Relaxed structures: In4SSe

Biaxial strain was applied to In4SSe in the (001) plane. Positive strain is tensile. Indices refer to the conventional cell of the ordered crystal (C2/m). The atoms and the rest of the lattice relaxed, so that the only stress is the imposed one.

In4SSe (C2/m), relaxed in r2SCAN (our DFT code):
{"group": "C2/m", "cell": {"a": 13.098, "b": 4.083, "c": 7.069, "beta": 122.61}, "sites": [["In", "4i", 0.1522, 0.5, 0.3286], ["In", "4i", 0.1528, 0, 0.8108], ["S", "2d", 0, 0.5, 0.5], ["Se", "2a", 0, 0, 0]]}

In4SSe (C2/m), relaxed in PBEsol (our DFT code):
{"group": "C2/m", "cell": {"a": 13.037, "b": 3.967, "c": 6.931, "beta": 121.85}, "sites": [["In", "4i", 0.1525, 0.5, 0.3292], ["In", "4i", 0.1536, 0, 0.8104], ["S", "2d", 0, 0.5, 0.5], ["Se", "2a", 0, 0, 0]]}

In4SSe (C2/m), relaxed in r2SCAN+SOC (our DFT code):
{"group": "C2/m", "cell": {"a": 13.088, "b": 4.08, "c": 7.062, "beta": 122.61}, "sites": [["In", "4i", 0.1524, 0.5, 0.3288], ["In", "4i", 0.153, 0, 0.8111], ["S", "2d", 0, 0.5, 0.5], ["Se", "2a", 0, 0, 0]]}

In4SSe (C2/m), relaxed in SCAN+rVV10 (VASP):
{"group": "C2/m", "cell": {"a": 12.983, "b": 4.073, "c": 7.019, "beta": 122.53}, "sites": [["In", "4i", 0.1523, 0.5, 0.9726], ["In", "4i", 0.1541, 0, 0.4971], ["S", "2d", 0, 0.5, 0.5], ["Se", "2a", 0, 0, 0]]}

In4SSe (C2/m), relaxed in HSE06 (our DFT code):
{"group": "C2/m", "cell": {"a": 13.13, "b": 4.111, "c": 7.062, "beta": 122.24}, "sites": [["In", "4i", 0.151, 0.5, 0.9727], ["In", "4i", 0.1511, 0, 0.4937], ["S", "2d", 0, 0.5, 0.5], ["Se", "2a", 0, 0, 0]]}

In4SSe (C2/m), relaxed in vdW-DF-cx (SIESTA):
{"group": "C2/m", "cell": {"a": 13.174, "b": 4.095, "c": 7.087, "beta": 122.53}, "sites": [["In", "4i", 0.1522, 0.5, 0.9745], ["In", "4i", 0.1537, 0, 0.4967], ["S", "2d", 0, 0.5, 0.5], ["Se", "2a", 0, 0, 0]]}

In4SSe (C2/m), -1% biaxial strain in the (001) plane, relaxed in r2SCAN (our DFT code):
{"group": "C2/m", "cell": {"a": 12.966, "b": 4.042, "c": 7.127, "beta": 122.16}, "sites": [["In", "4i", 0.1525, 0.5, 0.3274], ["In", "4i", 0.1533, 0, 0.8099], ["S", "2d", 0, 0.5, 0.5], ["Se", "2a", 0, 0, 0]]}

In4SSe (C2/m), -1% biaxial strain in the (001) plane, relaxed in PBEsol (our DFT code):
{"group": "C2/m", "cell": {"a": 12.904, "b": 3.927, "c": 6.984, "beta": 121.35}, "sites": [["In", "4i", 0.1528, 0.5, 0.3283], ["In", "4i", 0.154, 0, 0.8099], ["S", "2d", 0, 0.5, 0.5], ["Se", "2a", 0, 0, 0]]}

In4SSe (C2/m), -1% biaxial strain in the (001) plane, relaxed in HSE06 (our DFT code):
{"group": "C2/m", "cell": {"a": 13.059, "b": 4.07, "c": 7.113, "beta": 122.22}, "sites": [["In", "4i", 0.1514, 0.5, 0.328], ["In", "4i", 0.1517, 0, 0.8078], ["S", "2d", 0, 0.5, 0.5], ["Se", "2a", 0, 0, 0]]}

In4SSe (C2/m), +1% biaxial strain in the (001) plane, relaxed in r2SCAN (our DFT code):
{"group": "C2/m", "cell": {"a": 13.01, "b": 4.124, "c": 7.02, "beta": 121.59}, "sites": [["In", "4i", 0.1518, 0.5, 0.9736], ["In", "4i", 0.1522, 0, 0.4929], ["S", "2d", 0, 0.5, 0.5], ["Se", "2a", 0, 0, 0]]}

In4SSe (C2/m), +1% biaxial strain in the (001) plane, relaxed in PBEsol (our DFT code):
{"group": "C2/m", "cell": {"a": 12.978, "b": 4.007, "c": 6.869, "beta": 121.03}, "sites": [["In", "4i", 0.1522, 0.5, 0.9735], ["In", "4i", 0.1532, 0, 0.495], ["S", "2d", 0, 0.5, 0.5], ["Se", "2a", 0, 0, 0]]}

In4SSe (C2/m), +1% biaxial strain in the (001) plane, relaxed in HSE06 (our DFT code):
{"group": "C2/m", "cell": {"a": 13.046, "b": 4.152, "c": 7.024, "beta": 121.22}, "sites": [["In", "4i", 0.1504, 0, 0.4917], ["In", "4i", 0.1504, 0.5, 0.9703], ["S", "2d", 0, 0.5, 0.5], ["Se", "2a", 0, 0, 0]]}

In4SSe (C2/m), +2% biaxial strain in the (001) plane, relaxed in r2SCAN (our DFT code):
{"group": "C2/m", "cell": {"a": 12.901, "b": 4.165, "c": 6.979, "beta": 120.5}, "sites": [["In", "4i", 0.1514, 0.5, 0.971], ["In", "4i", 0.1517, 0, 0.4905], ["S", "2d", 0, 0.5, 0.5], ["Se", "2a", 0, 0, 0]]}

In4SSe (C2/m), +2% biaxial strain in the (001) plane, relaxed in PBEsol (our DFT code):
{"group": "C2/m", "cell": {"a": 12.867, "b": 4.046, "c": 6.808, "beta": 119.79}, "sites": [["In", "4i", 0.1518, 0.5, 0.971], ["In", "4i", 0.1528, 0, 0.4932], ["S", "2d", 0, 0.5, 0.5], ["Se", "2a", 0, 0, 0]]}

In4SSe (C2/m), +2% biaxial strain in the (001) plane, relaxed in r2SCAN+SOC (our DFT code):
{"group": "C2/m", "cell": {"a": 12.892, "b": 4.161, "c": 6.973, "beta": 120.49}, "sites": [["In", "4i", 0.1516, 0.5, 0.9712], ["In", "4i", 0.1518, 0, 0.4906], ["S", "2d", 0, 0.5, 0.5], ["Se", "2a", 0, 0, 0]]}

In4SSe (C2/m), +2% biaxial strain in the (001) plane, relaxed in SCAN+rVV10 (VASP):
{"group": "C2/m", "cell": {"a": 12.786, "b": 4.152, "c": 6.942, "beta": 120.44}, "sites": [["In", "4i", 0.1516, 0, 0.4882], ["In", "4i", 0.1525, 0.5, 0.9716], ["S", "2d", 0, 0.5, 0.5], ["Se", "2a", 0, 0, 0]]}

In4SSe (C2/m), +2% biaxial strain in the (001) plane, relaxed in HSE06 (our DFT code):
{"group": "C2/m", "cell": {"a": 12.967, "b": 4.193, "c": 6.985, "beta": 120.19}, "sites": [["In", "4i", 0.1496, 0, 0.4892], ["In", "4i", 0.1499, 0.5, 0.9676], ["S", "2d", 0, 0.5, 0.5], ["Se", "2a", 0, 0, 0]]}

In4SSe (C2/m), +2% biaxial strain in the (001) plane, relaxed in vdW-DF-cx (SIESTA):
{"group": "C2/m", "cell": {"a": 12.958, "b": 4.177, "c": 6.972, "beta": 120.19}, "sites": [["In", "4i", 0.1516, 0.5, 0.9701], ["In", "4i", 0.1525, 0, 0.4925], ["S", "2d", 0, 0.5, 0.5], ["Se", "2a", 0, 0, 0]]}

In4SSe (C2/m), +2% biaxial strain in the (001) plane, other dimensions held, relaxed in r2SCAN (our DFT code):
{"group": "C2/m", "cell": {"a": 13.152, "b": 4.165, "c": 7.112, "beta": 121.74}, "sites": [["In", "4i", 0.1502, 0.5, 0.9717], ["In", "4i", 0.1504, 0, 0.4912], ["S", "2d", 0, 0.5, 0.5], ["Se", "2a", 0, 0, 0]]}

In4SSe (C2/m), +2% biaxial strain in the (001) plane, other dimensions held, relaxed in PBEsol (our DFT code):
{"group": "C2/m", "cell": {"a": 13.133, "b": 4.046, "c": 6.973, "beta": 121.28}, "sites": [["In", "4i", 0.1507, 0.5, 0.9721], ["In", "4i", 0.1516, 0, 0.4938], ["S", "2d", 0, 0.5, 0.5], ["Se", "2a", 0, 0, 0]]}

In4SSe (C2/m), +2% biaxial strain in the (001) plane, other dimensions held, relaxed in HSE06 (our DFT code):
{"group": "C2/m", "cell": {"a": 13.176, "b": 4.193, "c": 7.107, "beta": 121.29}, "sites": [["In", "4i", 0.148, 0, 0.4896], ["In", "4i", 0.1485, 0.5, 0.9683], ["S", "2d", 0, 0.5, 0.5], ["Se", "2a", 0, 0, 0]]}
